Crystal record: Mg5ZnTeS2Se3 (P1)

This crystal was derived from Cd5ZnS3Se3 (R3; itself made from CdS by substitution) by replacing Cd by Mg, then replacing 33.3% of the S by Te in an ordered pattern.

The geometry is from r2SCAN (our DFT code, 500 eV cutoff). Single-point runs followed with the hybrid HSE06 (VASP). Values from PBEsol (our DFT code) follow a separate relaxation.

Computing times, on virtual CPUs of a shared AMD EPYC server
Method | k-points | One run
r2SCAN (our DFT code) | 4×4×4 | 2.3 min on 1 CPU
PBEsol (our DFT code) | 4×4×4 | 93 s on 1 CPU
OFR2 (VASP) | 4×4×4 | not given
GLLB-SC (GPAW) | 4×4×4 | not given
PBE0 (VASP) | 2×2×2 | not given
HSE06 (VASP) | 2×2×2 | not given
One run is the wall time to compute the 12-atom cell from scratch, at fixed geometry with those k-points, plus any analysis of its bands, orbitals and charges, which differs between methods.

Spin-orbit coupling is left out of the properties listed below, though the crystal holds Te. The formation energy's elemental references include the S8 molecule.

The crystal is triclinic, P1 (No. 1), with a = 7.204 Å, b = 7.213 Å, c = 7.917 Å, α = 90.1°, β = 116.9°, γ = 119.5°. Its sites are Te (0.063, 0.695, 0.116); S (0.740, 0.048, 0.109), (0.428, 0.372, 0.130); Zn (0.639, 0.311, 0.001); Se (0.753, 0.878, 0.616), (0.414, 0.211, 0.633), (0.085, 0.533, 0.630); Mg (0.344, 0.839, 0.522), (0.004, 0.034, 0.996), (0.987, 0.162, 0.476), (0.668, 0.496, 0.501), (0.368, 0.666, 0.008). Zn has 2 S at 2.37 to 2.39, 1 Se at 2.49 and 1 Te at 2.64 Å.

At 0 K, r2SCAN finds no imaginary vibration at the zone centre.

Property | r2SCAN | HSE06 | PBEsol
Band gap (eV) | 2.88 | 3.21 | 2.16
Formation energy (eV/atom) | −1.341 | n/a | −1.110
Volume per atom (Å³) | 25.47 | n/a | 25.21
Mean static permittivity | 7.3 | n/a | 8.0
Bulk modulus (GPa) | n/a | n/a | 50
Harmonic-mean electron mass (m_e) | 0.224 | n/a | 0.190

In r2SCAN the gap is direct; the valence edge is mainly Te p and Se p. GLLB-SC in the program GPAW disagrees on the band gap, giving 4.16 eV.